Computed properties of ZrTi2InB (P4/mmm)

This crystal was built from HfTi2InB (P4/mmm) by replacing Hf by Zr.

r2SCAN: meta-GGA DFT (our DFT code), gave the structure
HSE06: hybrid DFT (our DFT code), relaxed for itself

Computing times, on virtual CPUs of a shared AMD EPYC server
Method | k-points | One run
r2SCAN (our DFT code) | 9×9×9 | 35 s on 1 CPU
r2SCAN+SOC (our DFT code) | 9×9×9 | 50 s on 1 CPU
TM (VASP) | 9×9×9 | not given
HSE06 (our DFT code) | 7×7×7 | 46 s on 2 CPUs
HISS (our DFT code) | 7×7×7 | 39 s on 2 CPUs
PBEsol+DMFT (w2dynamics) | 12×12×10 | not given
One run is the wall time to compute the 5-atom cell from scratch, at fixed geometry with those k-points, plus any analysis of its bands, orbitals and charges, which differs between methods. DMFT's k-points and times are for primitive cells, which can have fewer atoms, and one run covers its bands and all the iterations of its loop.

The plasma energy is the unscreened one, from the bands' slopes on the Fermi surface, which was sampled on a fine grid of its own, and not on the k-mesh. It is not the plasmon's energy, which is shifted by transitions between bands. Among metals that have been measured, Drude fits to optical data mostly come within 10% of such values for simple and noble metals. They are up to about 40% lower for transition metals and their compounds, and lower still for strongly correlated ones. The mean over directions is a root mean square. The product ρλ of resistivity and mean free path follows from the Fermi surface alone, which was sampled on a fine grid of its own, and not on the k-mesh. It assumes one mean free path λ for all electrons, and gives neither ρ nor λ by itself. The smaller it is, the less resistivity a thin film's or wire's surfaces add. As a guide to real films it is rough: among metals that have been measured, fits to resistivity against thickness match it for some, and are larger for most, at times tenfold. The mean over directions is a harmonic one. HSE06 tends to make a metal's bands too wide and its moments too large, so a GGA is often nearer to measurement.

{"space_group": "P4/mmm (No. 123)", "abc_angstrom": [4.365, 4.365, 4.595], "angles": [90, 90, 90], "sites": [["B", "1b", 0, 0, 0.5], ["Ti", "2e", 0, 0.5, 0.5], ["In", "1c", 0.5, 0.5, 0], ["Zr", "1a", 0, 0, 0]]}

Formation energy (eV/atom): r2SCAN gives −0.469, HSE06 gives −0.475
Volume per atom (Å³): r2SCAN gives 17.51, HSE06 gives 17.30
Drude plasma energy (mean over directions), in eV: r2SCAN gives 3.16
Resistivity times mean free path, ρλ (mean over directions), in 10⁻¹⁶ Ω m²: r2SCAN gives 15.8

It has no band gap in r2SCAN, and the states at the Fermi level are mainly Ti d. It has none in HSE06 or HISS either. Dynamical mean-field theory (PBEsol+DMFT in w2dynamics; U = 3.7 eV and J = 0.57 eV on Ti d) describes the paramagnet at 600 K. Such results depend on U and J. The paramagnet is a Fermi liquid. It has a mass enhancement of 1.2 and no large unscreened d moment.

At 0 K, PBEsol in our DFT code finds an imaginary vibration in a supercell of 1080 atoms, which may only come from too few k-points, though PBEsol in the program VASP finds no imaginary vibration at the zone centre.